Crystal record: K3O4F (I4/mmm)

This crystal was derived from Rb3O4F (C2/m) by replacing Rb by K.

How was it computed?
Structure relaxed by r2SCAN in a DFT program. Relaxed separately: the hybrid HSE06, PBEsol and the machine-learned potential SevenNet-l3i5.

Computing times, on virtual CPUs of a shared AMD EPYC server
Method | k-points | One run
r2SCAN | 9×9×9 | 47 s on 1 CPU
PBEsol | 9×9×9 | 25 s on 1 CPU
r2SCAN (second run) | 9×9×9 | 32 s on 1 CPU
HSE06 | 7×7×7 | 36 s on 6 CPUs
HSEsol | 7×7×7 | 38 s on 4 CPUs
SevenNet-l3i5 | n/a | under 1 s on 1 CPU
One run is the wall time to compute the 8-atom cell from scratch, at fixed geometry with those k-points, plus any analysis of its bands, orbitals and charges, which differs between methods.

HSE06 tends to make a metal's bands too wide and its moments too large, so a GGA is often nearer to measurement. The density of states is a broadened average over interpolated bands, and can be 20% or more from the value at the Fermi level itself.

Where are the atoms?
data_K3O4F
_symmetry_space_group_name_H-M 'I4/mmm'
_symmetry_Int_Tables_number 139
_cell_length_a 3.827
_cell_length_b 3.827
_cell_length_c 18.816
_cell_angle_alpha 90
_cell_angle_beta 90
_cell_angle_gamma 90
loop_
_atom_site_label
_atom_site_fract_x
_atom_site_fract_y
_atom_site_fract_z
O1 0 0 0.1372
O2 0 0 0.2079
F1 0 0 0.5
K1 0 0 0
K2 0 0 0.3436

What does the calculation predict?
Property | r2SCAN | HSE06 | PBEsol | SevenNet-l3i5
Formation energy (eV/atom) | −1.320 | −1.044 | −1.282 | −1.337
Volume per atom (Å³) | 17.22 | 17.68 | 17.04 | 18.71
Bulk modulus (GPa) | n/a | 26 | 27 | 20
Density of states at E_F (states/eV per atom) | 1.27 | 0.91 | 1.21 | n/a
Shear modulus (GPa) | n/a | n/a | 12 | 11
Debye temperature from elasticity (K) | n/a | n/a | 286 | 276
Highest phonon at Γ (cm⁻¹) | 1223 | n/a | 1206 | 1173

It has no band gap in r2SCAN, and the states at the Fermi level are mainly O p. It has none in HSE06 or HSEsol either.

What is known of its stability?
At 0 K, r2SCAN finds no imaginary vibration at the zone centre, though the hybrid HSEsol in a DFT program finds it unstable, with imaginary vibration at the zone centre (down to 100i cm⁻¹).